Relaxed structures: Te

In pure Te, a fraction x of the Te atoms was replaced by Se. Every composition used one cell of 6 atoms, and the atoms and the lattice relaxed.

Te (C2), relaxed in PBEsol (VASP):
{"group": "C2", "cell": {"a": 7.473, "b": 4.312, "c": 5.959, "beta": 90.0}, "sites": [["Te", "2b", 0, 0.7147, 0.5], ["Te", "4c", 0.1425, 0.1427, 0.8334]]}

Te5Se (P1), relaxed in PBEsol (VASP):
6
Lattice="2.1483 -3.6784 0.0126 -4.2803 0.0286 -5.8282 4.2865 0.0129 -5.8334" pbc="T T T"
Se 3.256 -3.616 -9.693
Te 1.629 -2.579 -7.788
Te -0.603 -1.05 -5.872
Te 3.74 -1.029 -5.757
Te 1.226 -0.013 -3.89
Te 1.499 -2.631 -1.95

Te5Se (P1), relaxed in LDA (Quantum ESPRESSO):
6
Lattice="2.1197 -3.6319 0.0105 -4.2243 0.0245 -5.7895 4.2287 0.0091 -5.7935" pbc="T T T"
Se 3.245 -3.575 -9.627
Te 1.588 -2.518 -7.728
Te -0.615 -1.078 -5.829
Te 3.679 -1.048 -5.726
Te 1.238 -0.015 -3.866
Te 1.465 -2.568 -1.944

TeSe (C2), relaxed in PBEsol (VASP):
{"group": "C2", "cell": {"a": 13.282, "b": 4.159, "c": 7.237, "beta": 123.0}, "sites": [["Se", "2a", 0, 0.5858, 0], ["Se", "4c", 0.1635, 0.7113, 0.795], ["Te", "2b", 0, 0.1191, 0.5], ["Te", "4c", 0.1679, 0.1863, 0.299]]}

TeSe (C2), relaxed in LDA (Quantum ESPRESSO):
{"group": "C2", "cell": {"a": 13.171, "b": 4.094, "c": 7.099, "beta": 122.53}, "sites": [["Se", "2a", 0, 0.073, 0], ["Se", "4c", 0.163, 0.9595, 0.5259], ["Te", "2b", 0, 0.539, 0.5], ["Te", "4c", 0.1683, 0.4845, 0.0354]]}

TeSe5 (C2), relaxed in PBEsol (VASP):
{"group": "C2", "cell": {"a": 12.645, "b": 4.068, "c": 7.109, "beta": 123.65}, "sites": [["Se", "2b", 0, 0.8989, 0.5], ["Se", "4c", 0.1632, 0.5375, 0.7892], ["Se", "4c", 0.1721, 0.0337, 0.2968], ["Te", "2a", 0, 0.4586, 0]]}

TeSe5 (C2), relaxed in LDA (Quantum ESPRESSO):
{"group": "C2", "cell": {"a": 12.555, "b": 3.986, "c": 6.97, "beta": 123.21}, "sites": [["Se", "2a", 0, 0.5724, 0], ["Se", "4c", 0.1632, 0.2008, 0.2912], ["Se", "4c", 0.1722, 0.696, 0.8008], ["Te", "2b", 0, 0.134, 0.5]]}

Se (C2), relaxed in PBEsol (VASP):
{"group": "C2", "cell": {"a": 6.976, "b": 4.031, "c": 5.13, "beta": 90.03}, "sites": [["Se", "2b", 0, 0.7501, 0.5], ["Se", "4c", 0.125, 0.1249, 0.8334]]}

Se (C2), relaxed in LDA (Quantum ESPRESSO):
{"group": "C2", "cell": {"a": 6.825, "b": 3.942, "c": 5.124, "beta": 90.03}, "sites": [["Se", "2b", 0, 0.7442, 0.5], ["Se", "4c", 0.1276, 0.1279, 0.8334]]}
